Relaxed structures: GeSi3C3Sn

One point defect at a time was put into GeSi3C3Sn: Si-on-C antisite (site 3 of 3); Si vacancy (site 3 of 3); Sn-on-Ge antisite. The perfect cell has 32 atoms. Its lattice was held, and the atoms relaxed.

GeSi3C3Sn (P3m1), relaxed in PBEsol (GPAW):
{"group": "P3m1", "cell": {"a": 3.356, "c": 11.433}, "sites": [["C", "1a", 0, 0, 0.493], ["C", "1b", "1/3", "2/3", 0.7069], ["C", "1c", "2/3", "1/3", 0.2783], ["Ge", "1a", 0, 0, 0.0078], ["Si", "1a", 0, 0, 0.3278], ["Si", "1b", "1/3", "2/3", 0.5426], ["Si", "1c", "2/3", "1/3", 0.1127], ["Sn", "1a", 0, 0, 0.7789]]}

A neutral Si-on-C antisite (site 3 of 3) in GeSi3C3Sn (P3m1), 32-atom cell, relaxed in PBEsol (GPAW):
{"group": "P3m1", "cell": {"a": 6.711, "c": 11.433}, "sites": [["C", "1b", "1/3", "2/3", 0.7198], ["C", "1c", "2/3", "1/3", 0.2907], ["C", "3d", 0.0013, 0.5006, 0.506], ["C", "3d", 0.1706, 0.3413, 0.2877], ["C", "3d", 0.3424, 0.1712, 0.7275], ["Ge", "1a", 0, 0, 0.9933], ["Ge", "3d", 0.005, 0.5025, 0.9925], ["Si", "1a", 0, 0, 0.5079], ["Si", "1a", 0, 0, 0.6993], ["Si", "1b", "1/3", "2/3", 0.8845], ["Si", "1c", "2/3", "1/3", 0.4553], ["Si", "3d", 0.1838, 0.3676, 0.4511], ["Si", "3d", 0.3378, 0.1689, 0.8916], ["Si", "3d", 0.5013, 0.0025, 0.6719], ["Sn", "1a", 0, 0, 0.2249], ["Sn", "3d", 0.5007, 0.0014, 0.2158]]}

A neutral Si vacancy (site 3 of 3) in GeSi3C3Sn (P3m1), 32-atom cell, relaxed in PBEsol (GPAW):
{"group": "P3m1", "cell": {"a": 6.711, "c": 11.433}, "sites": [["C", "1a", 0, 0, 0.4892], ["C", "1b", "1/3", "2/3", 0.7219], ["C", "1c", "2/3", "1/3", 0.2921], ["C", "3d", 0.1698, 0.3395, 0.2936], ["C", "3d", 0.3765, 0.1883, 0.7254], ["C", "3d", 0.5002, 0.0004, 0.5068], ["Ge", "1a", 0, 0, 0.998], ["Ge", "3d", 0.5029, 0.0058, 0.9935], ["Si", "1b", "1/3", "2/3", 0.8851], ["Si", "1c", "2/3", "1/3", 0.4577], ["Si", "3d", 0.1634, 0.3269, 0.4602], ["Si", "3d", 0.3277, 0.1639, 0.8792], ["Si", "3d", 0.503, 0.006, 0.6717], ["Sn", "1a", 0, 0, 0.2355], ["Sn", "3d", 0.0011, 0.5006, 0.2217]]}

A neutral Sn-on-Ge antisite in GeSi3C3Sn (P3m1), 32-atom cell, relaxed in PBEsol (GPAW):
{"group": "P3", "cell": {"a": 6.711, "c": 11.433}, "sites": [["C", "1a", 0, 0, 0.2952], ["C", "1b", "1/3", "2/3", 0.509], ["C", "1c", "2/3", "1/3", 0.7216], ["C", "3d", 0.0043, 0.502, 0.2964], ["C", "3d", 0.1668, 0.8327, 0.7164], ["C", "3d", 0.3347, 0.1673, 0.5061], ["Ge", "3d", 0.3466, 0.17, 0.0033], ["Si", "1a", 0, 0, 0.4584], ["Si", "1b", "1/3", "2/3", 0.6737], ["Si", "1c", "2/3", "1/3", 0.8869], ["Si", "3d", 0.0031, 0.5015, 0.4587], ["Si", "3d", 0.1241, 0.8723, 0.8747], ["Si", "3d", 0.3334, 0.1666, 0.6694], ["Sn", "1b", "1/3", "2/3", 0.2187], ["Sn", "1b", "1/3", "2/3", 0.9767], ["Sn", "3d", 0.3357, 0.168, 0.2286]]}
